Relaxed structures: AlTiTaO6

In AlTiTaO6, every Al atom was replaced by Sc or Ga. Each began in the structure of AlTiTaO6, and the atoms and the lattice relaxed within its symmetry.

AlTiTaO6 (P42nm), relaxed in PBE (VASP):
{"group": "P4_2nm", "cell": {"a": 4.623, "c": 8.927}, "sites": [["Al", "2a", 0, 0, 0.6672], ["O", "4c", 0.1916, 0.8084, 0.8298], ["O", "4c", 0.1953, 0.8047, 0.5049], ["O", "4c", 0.2004, 0.7996, 0.1661], ["Ta", "2a", 0, 0, 0.3332], ["Ti", "2a", 0, 0, 0.998]]}

GaTiTaO6 (P42nm), relaxed in PBE (VASP):
{"group": "P4_2nm", "cell": {"a": 4.682, "c": 9.065}, "sites": [["Ga", "2a", 0, 0, 0.6676], ["O", "4c", 0.1941, 0.8059, 0.1656], ["O", "4c", 0.1957, 0.8043, 0.8357], ["O", "4c", 0.1994, 0.8006, 0.4984], ["Ta", "2a", 0, 0, 0.3336], ["Ti", "2a", 0, 0, 0.9994]]}

ScTiTaO6 (P42nm), held on the lattice of AlTiTaO6, relaxed in PBE (VASP):
{"group": "P4_2nm", "cell": {"a": 4.623, "c": 8.927}, "sites": [["O", "4c", 0.1909, 0.8091, 0.1637], ["O", "4c", 0.2003, 0.7997, 0.8426], ["O", "4c", 0.205, 0.795, 0.4926], ["Sc", "2a", 0, 0, 0.6683], ["Ta", "2a", 0, 0, 0.3337], ["Ti", "2a", 0, 0, 0.0001]]}
